Crystal record: SnTiSe2Te2 (P3m1)

SnTiSe2Te2 was derived from WMoSe2Te2 (P3m1; itself made from WTe2 by substitution) by replacing Mo by Ti, then replacing W by Sn.

How was it computed?
VASP relaxed the cell in rev-vdW-DF2, with PBE PAW potentials (Ti_sv, Se, Sn_d, Te), a 450 eV cutoff, Gaussian smearing of 0.1 eV. That geometry also served for r2SCAN+rVV10 (VASP). A copy was also relaxed with LDA (GPAW).

Computing times, on virtual CPUs of a shared server
Method | k-points | One run
rev-vdW-DF2 (VASP) | 11×11×3 | not given
LDA (GPAW) | 11×11×3 | 2.1 min on 2 CPUs
r2SCAN+rVV10 (VASP) | 11×11×3 | not given
One run is the wall time to compute the 6-atom cell from scratch, at fixed geometry with those k-points, plus any analysis of its bands, orbitals and charges, which differs between methods.

A machine-learned potential finds that this structure, once disturbed, distorts and gains at least 75 meV per atom. The density of states is a broadened average over interpolated bands, and can be 20% or more from the value at the Fermi level itself.

Where are the atoms?
The crystal is trigonal (P3m1). Its primitive cell in POSCAR format:
SnTiSe2Te2
1.0
1.8285 -3.1671 0
-3.657 0 0
0 0 -13.944
Se Ti Te Sn
2 1 2 1
Direct
0.6667 0.3333 0.8925
0.3333 0.6667 0.3625
0.6667 0.3333 0.2581
0.3333 0.6667 0.1227
0.6667 0.3333 0.5937
0.3333 0.6667 0.7704

What does the calculation predict?
Method | Formation energy (eV/atom) | Volume per atom (Å³) | Density of states at E_F (states/eV per atom)
rev-vdW-DF2 | −0.417 | 26.92 | 0.55
r2SCAN+rVV10 | n/a | n/a | 0.42
LDA | n/a | 24.20 | 0.68

It has no band gap in rev-vdW-DF2, and the states at the Fermi level are mainly Te p and Ti d.